Relaxed structures: Ni3B

In Ni3B, every Ni atom was replaced by Fe or Pt. Each began in the structure of Ni3B, and the atoms and the lattice relaxed within its symmetry.

Pt3B (Pnma), relaxed in PBEsol (VASP):
{"group": "Pnma", "cell": {"a": 5.468, "b": 7.704, "c": 4.93}, "sites": [["B", "4c", 0.1078, 0.75, 0.5633], ["Pt", "4c", 0.0358, 0.25, 0.8403], ["Pt", "8d", 0.1847, 0.0707, 0.3154]]}

Pt3B (Pnma), held on the lattice of Ni3B, relaxed in r2SCAN (VASP):
{"group": "Pnma", "cell": {"a": 5.15, "b": 6.557, "c": 4.341}, "sites": [["B", "4c", 0.1159, 0.75, 0.5585], ["Pt", "4c", 0.0299, 0.25, 0.8615], ["Pt", "8d", 0.1808, 0.064, 0.3363]]}

Pt3B (Pnma), held on the lattice of Ni3B, relaxed in PBEsol (VASP):
{"group": "Pnma", "cell": {"a": 5.139, "b": 6.541, "c": 4.33}, "sites": [["B", "4c", 0.1159, 0.75, 0.5583], ["Pt", "4c", 0.0294, 0.25, 0.8625], ["Pt", "8d", 0.1808, 0.0637, 0.3364]]}
